Tetragonal Zr4TiAg from first principles

Zr4TiAg was modelled from Zr4TiZn (P4/mmm) by replacing Zn by Ag.

Our DFT code relaxed the cell in r2SCAN, with our DFT code's soft PAW datasets, plane waves to 500 eV, Gaussian smearing of 0.1 eV. A copy was also relaxed with PBEsol (our DFT code).

Computing times, on virtual CPUs of a shared AMD EPYC server
Method | k-points | One run
r2SCAN (our DFT code) | 13×13×3 | 36 s on 1 CPU
PBEsol (our DFT code) | 13×13×3 | 26 s on 1 CPU
rMS-RPBEl (VASP) | 13×13×3 | not given
r2SCAN+SOC (our DFT code) | 13×13×3 | 69 s on 1 CPU
HSEsol (our DFT code) | 11×11×3 | 35 s on 6 CPUs
HSE06 (our DFT code) | 11×11×3 | 34 s on 6 CPUs
PBEsol+DMFT (w2dynamics) | 12×12×4 | not given
One run is the wall time to compute the 6-atom cell from scratch, at fixed geometry with those k-points, plus any analysis of its bands, orbitals and charges, which differs between methods. DMFT's k-points and times are for primitive cells, which can have fewer atoms, and one run covers its bands and all the iterations of its loop.

The plasma energy is the unscreened one, from the bands' slopes on the Fermi surface, which was sampled on a fine grid of its own, and not on the k-mesh. It is not the plasmon's energy, which is shifted by transitions between bands. Among metals that have been measured, Drude fits to optical data mostly come within 10% of such values for simple and noble metals. They are up to about 40% lower for transition metals and their compounds, and lower still for strongly correlated ones. The mean over directions is a root mean square, and can be far from the value in any one direction: here the values in the basal plane and along c differ by a factor of up to 1.9. The resistivity is only the part that phonons cause in a perfect, ordered crystal, by the Boltzmann equation with harmonic phonons and no thermal expansion. In tests, half of 74 compounds measured 1.1 to 2 times r2SCAN's value, or 1.2 to 2.1 times PBEsol's, in part from their defects. A quarter measured more, carbides often several times as much, and a few about a third less than was computed. With a mean free path under about 3 nm a real metal's resistivity begins to saturate. That is left out, and may be why PBEsol puts titanium's and vanadium's about 25% high. The mean over directions is the inverse of the mean conductivity, and is near a polycrystal's value.

Formation energy (eV/atom): r2SCAN gives 0.002, PBEsol gives −0.026
Volume per atom (Å³): r2SCAN gives 21.21, PBEsol gives 20.32
Resistivity from phonons at 300 K (mean over directions), in μΩ cm: PBEsol gives 89.0
Drude plasma energy (mean over directions), in eV: r2SCAN gives 3.55, PBEsol gives 3.42

It has no band gap in r2SCAN, and the states at the Fermi level are mainly Zr d and Ti d. It has none in HSEsol or HSE06 either. Dynamical mean-field theory (PBEsol+DMFT in w2dynamics; U = 3.7 eV and J = 0.57 eV on Ti d) describes the paramagnet at 600 K. Such results depend on U and J. The paramagnet is a Fermi liquid. It has a mass enhancement of 1.1 and no large unscreened d moment.

At 0 K, r2SCAN finds an imaginary vibration in a supercell of 192 atoms, which may only come from too few k-points, though PBEsol finds no imaginary vibration in a supercell of 192 atoms.

The crystal is tetragonal (P4/mmm). Its primitive cell in POSCAR format:
Zr4TiAg
1.0
3.1599 0 0
0 3.1599 0
0 0 12.7454
Ti Ag Zr
1 1 4
Direct
0 0 0
0.5 0.5 0.5
0 0 0.3391
0 0 0.6609
0.5 0.5 0.1626
0.5 0.5 0.8374